Nb4Cr2Ga5 (Ibam)

The starting structure is that of Nb4V2Si5 (Ibam), with V replaced by Cr, and Si replaced by Ga.

Method
VASP relaxed the atoms and the lattice in PBE, with PBE PAW potentials (Cr_pv, Ga_d, Nb_pv), a 520 eV cutoff, Gaussian smearing of 0.1 eV and 5×5×5 k-points along the computed cell's own vectors. The spins are collinear and spin–orbit coupling is left out, so no moment has an orbital part. An atom's moment is the part within a sphere round it, so the atoms' moments needn't add up to the cell's. In a test, a search of spin orders like the one below ended with antiparallel spins for three in four known antiferromagnets, and with parallel ones for seven in eight ferromagnets.

Computing times, on virtual CPUs of a shared server
Method | k-points | Work | Runs | Total CPU time
PBE (VASP) | 5×5×5 | 1 cell of 22 atoms, relaxed | 5 | 8.1 h
A total includes any relaxation, mostly from another method's geometry, and further runs for band edges, spin states, other properties or references, whose cells and meshes can differ.

The PBE formation energy is against the pure elements, each relaxed by the same method, and has no fitted corrections. In a test on known compounds, such values lay typically 0.05 eV per atom from measured enthalpies, and over 0.18 in one case of ten. It doesn't show whether the crystal is stable against other compounds.

Structure
The crystal is orthorhombic (Ibam). Its 22-atom cell in POSCAR format:
Nb4Cr2Ga5
1.0
0 0 5.0679
8.0221 0 0
-4.0111 8.4716 2.534
Cr Ga Nb
4 10 8
Direct
0.9412 0.8088 0.6176
0.5588 0.1912 0.3824
0.0588 0.1912 0.3824
0.4412 0.8088 0.6176
0.221 0.4871 0.558
0.779 0.5129 0.442
0.279 0.9291 0.442
0.721 0.0709 0.558
0.4294 0.1655 0.1412
0.5706 0.8345 0.8588
0.0706 0.0243 0.8588
0.9294 0.9757 0.1412
0.25 0.5 0
0.75 0.5 0
0.3589 0.5377 0.2821
0.6411 0.4623 0.7179
0.1411 0.2555 0.7179
0.8589 0.7445 0.2821
0.0684 0.6912 0.8633
0.9316 0.3088 0.1367
0.4316 0.8279 0.1367
0.5684 0.1721 0.8633

Spin moments in μB, in the same order of atoms:
PBE: 0.00 0.00 0.00 0.00 0.00 0.00 0.00 0.00 0.00 0.00 0.00 0.00 0.00 0.00 0.00 0.00 0.00 0.00 0.00 0.00 0.00 0.00

Results
Net spin moment of the 22-atom cell: PBE gives 0.00 μB
Formation energy: PBE gives −0.204 eV/atom
Volume: PBE gives 15.66 Å³ per atom

In PBE the state given has no atom with a moment of 0.1 μB or more, and no gap or one of under 0.1 eV. Its spins started with sizes of 3 μB on Cr. The crystal was first relaxed from a start with parallel spins, and two other patterns of signs were then tried at that geometry. The first state is the one given. The nearest other had antiparallel spins that cancel, and lay within 1 meV per atom of Cr of it, above or below. So small a difference leaves the true order open. The relaxation kept the symmetry of the atoms and their starting spins. Any distortions of under 0.02 Å were then averaged out.